Crystal record: Cs2CuAsI6 (Fm-3m)

Cs2CuAsI6 was modelled from Cs2CuAsBr6 (Fm-3m; itself made from Cs2AgBiBr6 by substitution) by replacing Br by I.

How was it computed?
The geometry is from PBE (VASP, 500 eV cutoff) under symmetry constraints. Single-point runs followed with the hybrid HSE06 (VASP). Values from the machine-learned potential SevenNet-0 follow a separate relaxation.

Computing times, on virtual CPUs of a shared server
Method | k-points | One run
PBE (VASP) | 4×4×4 | 5.2 min on 1 CPU
rSCAN (VASP) | 4×4×4 | 11 min on 2 CPUs
HSE06 (VASP) | 2×2×2 | 6.7 min on 2 CPUs
SevenNet-0 | n/a | under 1 s on 1 CPU
One run is the wall time to compute the 10-atom cell from scratch, at fixed geometry with those k-points, plus any analysis of its bands, orbitals and charges, which differs between methods.

A machine-learned potential finds that this structure, once disturbed, distorts and gains at least 59 meV per atom. Spin-orbit coupling is left out of the properties listed below, though the crystal holds I. The formation energy's elemental references include the I2 molecule.

Where are the atoms?
Cubic, Fm-3m (No. 225), with a = 11.611 Å
Cu 4b (0, 0, 1/2)
As 4a (0, 0, 0)
I 24e (0, 0, 0.2523)
Cs 8c (1/4, 1/4, 1/4)

Cu has 6 I at 2.88 Å; As has 6 I at 2.93 Å.

What does the calculation predict?
Property | PBE | HSE06 | SevenNet-0
Band gap (eV) | 0.00 | 0.59 | n/a
Formation energy (eV/atom) | −0.821 | n/a | −0.842
Volume per atom (Å³) | 39.13 | n/a | 39.07
Highest TO phonon at Γ (cm⁻¹) | 126 | n/a | 119

It has no band gap in PBE.

What is known of its stability?
At 0 K, PBE finds a vibration that is very soft or unstable.